Relaxed structures: Ba2ZrO4

In Ba2ZrO4, a fraction x of the Zr atoms was replaced by Sn. Every composition used one cell of 14 atoms with 2 of these sites, and the atoms and the lattice relaxed.

Ba4ZrSnO8 (Cmmm), relaxed in PBEsol (VASP):
{"group": "Cmmm", "cell": {"a": 5.871, "b": 13.285, "c": 5.868}, "sites": [["Ba", "4i", 0, 0.3525, 0], ["Ba", "4j", 0, 0.1466, 0.5], ["O", "4i", 0, 0.1574, 0], ["O", "4j", 0, 0.3412, 0.5], ["O", "8o", 0.2496, 0.5, 0.2493], ["Sn", "2a", 0, 0, 0], ["Zr", "2c", 0, 0.5, 0.5]]}

Ba4ZrSnO8 (Cmmm), relaxed in LDA (SIESTA):
{"group": "Cmmm", "cell": {"a": 5.837, "b": 13.235, "c": 5.833}, "sites": [["Ba", "4i", 0, 0.3528, 0], ["Ba", "4j", 0, 0.1465, 0.5], ["O", "4i", 0, 0.158, 0], ["O", "4j", 0, 0.3414, 0.5], ["O", "8o", 0.249, 0.5, 0.2499], ["Sn", "2a", 0, 0, 0], ["Zr", "2c", 0, 0.5, 0.5]]}

Ba2SnO4 (started in I4/mmm), relaxed in LDA (SIESTA):
{"group": "Fmmm", "cell": {"a": 5.849, "b": 5.85, "c": 13.106}, "sites": [["Ba", "8i", 0, 0, 0.3542], ["O", "8e", 0.25, 0.25, 0], ["O", "8i", 0, 0, 0.1581], ["Sn", "4a", 0, 0, 0]]}
